V8CN (P4/mmm)

The starting structure is that of Mn4N (Pm-3m), with half of the N replaced by C and Mn replaced by V in one ordered arrangement.

PBE: plane-wave DFT (VASP), gave the structure
MACE-MPA-0: machine-learned potential, relaxed for itself

Computing times, on virtual CPUs of a shared server
Method | k-points | One run
PBE (VASP) | 8×8×4 | 4.3 min on 1 CPU
r2SCAN (VASP) | 8×8×4 | 2.6 min on 4 CPUs
MACE-MPA-0 | n/a | under 1 s on 1 CPU
One run is the wall time to compute the 10-atom cell from scratch, at fixed geometry with those k-points, plus any analysis of its bands, orbitals and charges, which differs between methods.

A machine-learned potential finds that this structure, once disturbed, distorts and gains at least 67 meV per atom. The density of states is a broadened average over interpolated bands, and can be 20% or more from the value at the Fermi level itself. The formation energy's elemental references include diamond-cubic C. The k-mesh alone can make changes of about 3% in the density of states, so its trend here is hardly resolved.

data_V8CN
_symmetry_space_group_name_H-M 'P4/mmm'
_symmetry_Int_Tables_number 123
_cell_length_a 3.953
_cell_length_b 3.953
_cell_length_c 7.884
_cell_angle_alpha 90
_cell_angle_beta 90
_cell_angle_gamma 90
loop_
_atom_site_label
_atom_site_fract_x
_atom_site_fract_y
_atom_site_fract_z
C1 0.5 0.5 0
N1 0.5 0.5 0.5
V1 0 0 0.2498
V2 0 0.5 0
V3 0.5 0.5 0.2522
V4 0 0.5 0.5

At 0 K, MACE-MPA-0 finds it unstable, with imaginary vibration in a supercell of 40 atoms (down to 106i cm⁻¹).

Formation energy (eV/atom): PBE gives −0.307, MACE-MPA-0 gives −0.311
Volume per atom (Å³): PBE gives 12.32, MACE-MPA-0 gives 12.45
Bulk modulus (GPa): MACE-MPA-0 gives 205
Density of states at E_F (states/eV per atom): PBE gives 1.30

It has no band gap in PBE, and the states at the Fermi level are mainly V d.